Hexagonal Zr3Ti3GaSb2 from first principles

The starting structure is a calculated one from the Open Quantum Materials Database.

Method
Structure relaxed by r2SCAN in our DFT code. Also run on that structure: MS-PBEl (VASP). Relaxed separately: PBEsol (our DFT code) and the machine-learned potential SevenNet-0.

Computing times, on virtual CPUs of a shared Intel Xeon server
Method | k-points | One run
r2SCAN (our DFT code) | 5×5×8 | 1.8 min on 1 CPU
r2SCAN (VASP) | 5×5×8 | not given
PBEsol (our DFT code) | 5×5×8 | 85 s on 1 CPU
MS-PBEl (VASP) | 5×5×8 | not given
r2SCAN+SOC (our DFT code) | 5×5×8 | 5.6 min on 1 CPU
HSE06 (our DFT code) | 5×5×8 | 3 min on 6 CPUs
SevenNet-0 | n/a | under 1 s on 1 CPU
One run is the wall time to compute the 9-atom cell from scratch, at fixed geometry with those k-points, plus any analysis of its bands, orbitals and charges, which differs between methods.

MS-PBEl is a meta-GGA “made simple”, meant for molecules on metals. The density of states is a broadened average over interpolated bands, and can be 20% or more from the value at the Fermi level itself. The k-mesh alone can make changes of about 3% in the density of states, so its trend here is hardly resolved.

Structure
The crystal is hexagonal (P-62m). Its primitive cell in extended XYZ format, in Å:
9
Lattice="3.6268 -6.2818 0 3.6268 6.2818 0 0 0 3.9333" pbc="T T T"
Ti 5.567 0 1.967
Ti 0.843 1.46 1.967
Ti 0.843 -1.46 1.967
Ga 0 0 0
Zr 2.891 0 0
Zr 2.181 3.778 0
Zr 2.181 -3.778 0
Sb 3.627 -2.094 1.967
Sb 3.627 2.094 1.967

Properties
Property | r2SCAN | PBEsol | SevenNet-0 | MS-PBEl
Formation energy (eV/atom) | −0.733 | −0.692 | −0.595 | n/a
Bulk modulus (GPa) | n/a | 127 | 107 | n/a
Density of states within 0.4 eV of E_F (states/eV per atom) | 0.51 | 0.60 | n/a | 0.56
Shear modulus (GPa) | n/a | 67 | 24 | n/a

The hybrid HSE06 in our DFT code disagrees on the density of states within 0.4 eV of E_F, giving 0.29 states/eV per atom.

Stability
At 0 K, PBEsol finds no imaginary vibration at the zone centre.